Orthorhombic Be2ZnSSe2 from first principles

This crystal was modelled from Mg2ZnSSe2 (Cmc21) by replacing Mg by Be.

How was it computed?
r2SCAN: meta-GGA DFT (our DFT code), gave the structure
HSE06: hybrid DFT (VASP), at the r2SCAN geometry
PBEsol: plane-wave DFT (our DFT code), relaxed for itself
TPSS: meta-GGA DFT (VASP), at the r2SCAN geometry

Computing times, on virtual CPUs of a shared AMD EPYC server
Method | k-points | One run
r2SCAN (our DFT code) | 4×4×4 | 49 s on 1 CPU
PBEsol (our DFT code) | 4×4×4 | 27 s on 1 CPU
TPSS (VASP) | 4×4×4 | not given
mBEEF (VASP) | 4×4×4 | not given
HSE06 (VASP) | 2×2×2 | not given
HSE12 (our DFT code) | 2×2×2 | 64 s on 1 CPU
One run is the wall time to compute the 12-atom cell from scratch, at fixed geometry with those k-points, plus any analysis of its bands, orbitals and charges, which differs between methods.

The formation energy's elemental references include the S8 molecule.

Where are the atoms?
{"space_group": "Cmc21 (No. 36)", "abc_angstrom": [11.004, 6.405, 6.09], "angles": [90, 90, 90], "sites": [["Be", "8b", 0.337, 0.3306, 0.4959], ["S", "4a", 0, 0.3139, 0.0942], ["Zn", "4a", 0, 0.3378, 0.4774], ["Se", "8b", 0.3237, 0.3438, 0.1273]]}

Be has 1 S at 2.11 and 3 Se at 2.24 to 2.25 Å; Zn has 2 S at 2.34 and 2 Se at 2.44 Å.

What does the calculation predict?
Property | Method and value
Band gap (eV) | r2SCAN gives 3.66, HSE06 gives 4.19, PBEsol gives 3.07, TPSS gives 3.34
Formation energy (eV/atom) | r2SCAN gives −0.972, PBEsol gives −0.829
Volume per atom (Å³) | r2SCAN gives 17.88, PBEsol gives 17.53
Mean static permittivity | r2SCAN gives 8.0, PBEsol gives 8.4
Bulk modulus (GPa) | PBEsol gives 79
Harmonic-mean electron mass (m_e) | r2SCAN gives 0.441, PBEsol gives 0.424
Harmonic-mean hole mass (m_e) | r2SCAN gives 0.50, PBEsol gives 0.48
Long-wavelength refractive index | r2SCAN gives 2.37, PBEsol gives 2.49

In r2SCAN the gap is indirect; the valence edge is mainly Se p and S p.

What is known of its stability?
At 0 K, r2SCAN finds no imaginary vibration at the zone centre.